Relaxed structures: IrCuZnGa

Biaxial strain was applied to IrCuZnGa in the (001) plane. Positive strain is tensile. The atoms and the rest of the lattice relaxed, so that the only stress is the imposed one.

IrCuZnGa (I-4m2), relaxed in PBEsol (GPAW):
{"group": "I-4m2", "cell": {"a": 3.797, "c": 7.333}, "sites": [["Cu", "2b", 0, 0, 0.5], ["Ga", "2c", 0, 0.5, 0.25], ["Ir", "2a", 0, 0, 0], ["Zn", "2d", 0, 0.5, 0.75]]}

IrCuZnGa (I-4m2), -1.2% biaxial strain in the (001) plane, relaxed in r2SCAN (VASP):
{"group": "I-4m2", "cell": {"a": 3.775, "c": 7.429}, "sites": [["Cu", "2b", 0, 0, 0.5], ["Ga", "2c", 0, 0.5, 0.25], ["Ir", "2a", 0, 0, 0], ["Zn", "2d", 0, 0.5, 0.75]]}

IrCuZnGa (I-4m2), -1.2% biaxial strain in the (001) plane, relaxed in PBEsol (GPAW):
{"group": "I-4m2", "cell": {"a": 3.752, "c": 7.449}, "sites": [["Cu", "2b", 0, 0, 0.5], ["Ga", "2c", 0, 0.5, 0.25], ["Ir", "2a", 0, 0, 0], ["Zn", "2d", 0, 0.5, 0.75]]}

IrCuZnGa (I-4m2), +1.2% biaxial strain in the (001) plane, relaxed in r2SCAN (VASP):
{"group": "I-4m2", "cell": {"a": 3.867, "c": 7.18}, "sites": [["Cu", "2b", 0, 0, 0.5], ["Ga", "2c", 0, 0.5, 0.25], ["Ir", "2a", 0, 0, 0], ["Zn", "2d", 0, 0.5, 0.75]]}

IrCuZnGa (I-4m2), +1.2% biaxial strain in the (001) plane, relaxed in PBEsol (GPAW):
{"group": "I-4m2", "cell": {"a": 3.843, "c": 7.207}, "sites": [["Cu", "2b", 0, 0, 0.5], ["Ga", "2c", 0, 0.5, 0.25], ["Ir", "2a", 0, 0, 0], ["Zn", "2d", 0, 0.5, 0.75]]}

IrCuZnGa (I-4m2), +2.4% biaxial strain in the (001) plane, relaxed in r2SCAN (VASP):
{"group": "I-4m2", "cell": {"a": 3.913, "c": 7.037}, "sites": [["Cu", "2b", 0, 0, 0.5], ["Ga", "2c", 0, 0.5, 0.25], ["Ir", "2a", 0, 0, 0], ["Zn", "2d", 0, 0.5, 0.75]]}

IrCuZnGa (I-4m2), +2.4% biaxial strain in the (001) plane, relaxed in PBEsol (GPAW):
{"group": "I-4m2", "cell": {"a": 3.888, "c": 7.074}, "sites": [["Cu", "2b", 0, 0, 0.5], ["Ga", "2c", 0, 0.5, 0.25], ["Ir", "2a", 0, 0, 0], ["Zn", "2d", 0, 0.5, 0.75]]}

IrCuZnGa (I-4m2), +2.4% biaxial strain in the (001) plane, other dimensions held, relaxed in r2SCAN (VASP):
{"group": "I-4m2", "cell": {"a": 3.913, "c": 7.305}, "sites": [["Cu", "2b", 0, 0, 0.5], ["Ga", "2c", 0, 0.5, 0.25], ["Ir", "2a", 0, 0, 0], ["Zn", "2d", 0, 0.5, 0.75]]}

IrCuZnGa (I-4m2), +2.4% biaxial strain in the (001) plane, other dimensions held, relaxed in PBEsol (GPAW):
{"group": "I-4m2", "cell": {"a": 3.888, "c": 7.333}, "sites": [["Cu", "2b", 0, 0, 0.5], ["Ga", "2c", 0, 0.5, 0.25], ["Ir", "2a", 0, 0, 0], ["Zn", "2d", 0, 0.5, 0.75]]}
